Magnetic moments of LiFeSn4 (I4/mcm)

The starting structure is that of LiRuSn4 (I4/mcm), with Ru replaced by Fe.

VASP relaxed the atoms and the lattice in PBE, with PBE PAW potentials (Li_sv, Fe_pv, Sn_d), a 520 eV cutoff, Gaussian smearing of 0.1 eV and 6×6×6 k-points along the computed cell's own vectors. The spins are collinear and spin–orbit coupling is left out, so no moment has an orbital part. An atom's moment is the part within a sphere round it, so the atoms' moments needn't add up to the cell's. In a test, such moments on V to Ni lay typically 0.2 to 0.4 μB from measured ordered moments. In a test, a search of spin orders like the one below ended with antiparallel spins for three in four known antiferromagnets, and with parallel ones for seven in eight ferromagnets.

Computing times, on virtual CPUs of a shared server
Method | k-points | Work | Runs | Total CPU time
PBE (VASP) | 6×6×6 | 1 cell of 12 atoms, relaxed | 9 | 5.1 h
A total includes any relaxation, mostly from another method's geometry, and further runs for band edges, spin states, other properties or references, whose cells and meshes can differ.

The PBE formation energy is against the pure elements, each relaxed by the same method, and has no fitted corrections. In a test on known compounds, such values lay typically 0.05 eV per atom from measured enthalpies, and over 0.18 in one case of ten. It doesn't show whether the crystal is stable against other compounds.

The crystal is tetragonal (I4/mcm). Its 12-atom cell in extended XYZ format, in Å:
12
Lattice="-3.2915 3.2915 5.7598 3.2915 -3.2915 5.7598 3.2915 3.2915 -5.7598" pbc="T T T"
Li 0 0 5.76
Li 0 0 0
Fe 0 0 8.64
Fe 0 0 2.88
Sn 1.082 2.21 -1.586
Sn 4.373 1.082 -1.586
Sn -1.082 2.21 4.174
Sn 4.373 1.082 1.586
Sn -1.082 2.21 7.345
Sn 2.21 1.082 7.345
Sn 1.082 2.21 1.586
Sn 2.21 1.082 4.174

Spin moments in μB, in the same order of atoms:
PBE: 0.00 0.00 1.38 −1.38 0.00 0.00 0.00 0.00 0.00 0.00 0.00 0.00

Net spin moment of the 12-atom cell: PBE gives 0.00 μB
Formation energy: PBE gives −0.083 eV/atom
Volume: PBE gives 20.80 Å³ per atom

In PBE the state given has antiparallel spins that cancel, and no gap or one of under 0.1 eV. Its spins started with sizes of 3 μB on Fe. The crystal was first relaxed from a start with parallel spins, and two other patterns of signs were then tried at that geometry. The lower lay 10 meV per atom of Fe below the first state, so it was relaxed in its turn and is the one given. The first had parallel spins, with a net moment of 0.40 μB for this cell. So small a difference leaves the true order open. The relaxation kept the symmetry of the atoms and their starting spins. Any distortions of under 0.02 Å were then averaged out.